Crystal record: ZrNb3Ti4Ge4 (Amm2)

ZrNb3Ti4Ge4 was derived from HfTiGe (I4/mmm) by replacing Hf by Nb, then replacing 25% of the Nb by Zr in an ordered pattern.

Our DFT code relaxed the cell in r2SCAN, with our DFT code's soft PAW datasets, plane waves to 500 eV, Gaussian smearing of 0.1 eV. A copy was also relaxed with the hybrid HISS (our DFT code), PBEsol (our DFT code) and the machine-learned potential PET-OMat-S.

Computing times, on virtual CPUs of a shared Intel Xeon server
Method | k-points | One run
r2SCAN (our DFT code) | 6×6×6 | 3.1 min on 1 CPU
PBEsol (our DFT code) | 6×6×6 | 2.2 min on 1 CPU
OFR2 (VASP) | 6×6×6 | not given
HISS (our DFT code) | 6×6×6 | 1.8 min on 8 CPUs
PET-OMat-S | n/a | under 1 s on 1 CPU
One run is the wall time to compute the 12-atom cell from scratch, at fixed geometry with those k-points, plus any analysis of its bands, orbitals and charges, which differs between methods.

HISS tends to make a metal's bands too wide and its moments too large, so a GGA is often nearer to measurement. HISS is a doubly range-separated hybrid on PBE, with exact exchange only at middle range. The density of states is a broadened average over interpolated bands, and can be 20% or more from the value at the Fermi level itself.

The crystal is orthorhombic, Amm2 (No. 38), with a = 5.236 Å, b = 5.235 Å, c = 14.674 Å. Its sites are Ti 8f (0.251, 0.250, 0.0005); Ge 2a (0, 0, 0.6316), 2b (1/2, 0, 0.1350), 2b (1/2, 0, 0.8669), 2a (0, 0, 0.3669); Zr 2a (0, 0, 0.8179); Nb 2b (1/2, 0, 0.3203), 2b (1/2, 0, 0.6798), 2a (0, 0, 0.1795).

Property | r2SCAN | HISS | PBEsol | PET-OMat-S
Formation energy (eV/atom) | −0.629 | n/a | −0.636 | −0.574
Volume per atom (Å³) | 16.76 | 16.46 | 16.35 | 16.95
Bulk modulus (GPa) | n/a | n/a | 161 | 140
Density of states within 0.4 eV of E_F (states/eV per atom) | 0.64 | 0.48 | 0.67 | n/a
Shear modulus (GPa) | n/a | n/a | 73 | 72
Debye temperature from elasticity (K) | n/a | n/a | 416 | 416

It has no band gap in r2SCAN, and the states at the Fermi level are mainly Ti d and Nb d. It has none in HISS either.

At 0 K, r2SCAN finds no imaginary vibration at the zone centre.